Relaxed structures: CoTe2

Films of CoTe2 with (010) faces were cut to different thicknesses. Each has the bulk's composition, and bare surfaces. The in-plane lattice was held at the bulk's, and all atoms relaxed.

The (010) surface of CoTe2 (Pnnm), 9.3 Å film, relaxed in PBEsol:
9
Lattice="3.8618 0 0 0 5.2614 0 0 0 20.9162" pbc="T T F"
Te 1.931 4.103 6.421
Co 0 0 7.533
Te 1.931 1.507 8.099
Te 0 4.059 9.622
Co 1.931 2.631 10.458
Te 0 1.202 11.294
Te 1.931 3.754 12.817
Co 0 0 13.384
Te 1.931 1.159 14.495

The (010) surface of CoTe2 (Pnnm), 12.4 Å film, relaxed in PBEsol:
12
Lattice="3.8618 0 0 0 5.2614 0 0 0 24.0112" pbc="T T F"
Te 1.931 4.058 6.405
Co 0 5.199 7.541
Te 1.931 1.448 8.089
Te 0 3.993 9.607
Co 1.931 2.59 10.482
Te 0 1.128 11.296
Te 1.931 3.759 12.716
Co 0 5.22 13.529
Te 1.931 1.362 14.404
Te 0 4.078 15.922
Co 1.931 2.568 16.47
Te 0 1.427 17.606

The (010) surface of CoTe2 (Pnnm), 15.5 Å film, relaxed in PBEsol:
15
Lattice="3.8618 0 0 0 5.2614 0 0 0 27.1061" pbc="T T F"
Te 1.931 4.082 6.408
Co 0 5.222 7.541
Te 1.931 1.471 8.084
Te 0 4.012 9.604
Co 1.931 2.616 10.495
Te 0 1.166 11.299
Te 1.931 3.818 12.696
Co 0 0 13.553
Te 1.931 1.443 14.41
Te 0 4.096 15.807
Co 1.931 2.645 16.611
Te 0 1.25 17.502
Te 1.931 3.79 19.023
Co 0 0.04 19.565
Te 1.931 1.18 20.699

The (010) surface of CoTe2 (Pnnm), 18.6 Å film, relaxed in PBEsol:
18
Lattice="3.8618 0 0 0 5.2614 0 0 0 30.2011" pbc="T T F"
Te 1.931 4.07 6.41
Co 0 5.207 7.545
Te 1.931 1.457 8.086
Te 0 3.998 9.607
Co 1.931 2.6 10.493
Te 0 1.153 11.303
Te 1.931 3.803 12.695
Co 0 5.243 13.562
Te 1.931 1.407 14.415
Te 0 4.038 15.786
Co 1.931 2.612 16.639
Te 0 1.172 17.506
Te 1.931 3.784 18.898
Co 0 5.23 19.708
Te 1.931 1.367 20.594
Te 0 4.087 22.115
Co 1.931 2.577 22.656
Te 0 1.44 23.791
